Relaxed structures: AgAl

In AgAl, every Al atom was replaced by Co, Ru, In or Sn. Each began in the structure of AgAl, and the atoms and the lattice relaxed within its symmetry.

AgRu (P-6m2), spin-polarized, relaxed in PBEsol (VASP):
{"group": "P-6m2", "cell": {"a": 2.7, "c": 4.727}, "sites": [["Ag", "1d", "1/3", "2/3", 0.5], ["Ru", "1a", 0, 0, 0]]}

AgIn (P-6m2), held on the lattice of AgAl, relaxed in PBEsol (VASP):
{"group": "P-6m2", "cell": {"a": 2.937, "c": 4.337}, "sites": [["Ag", "1d", "1/3", "2/3", 0.5], ["In", "1a", 0, 0, 0]]}
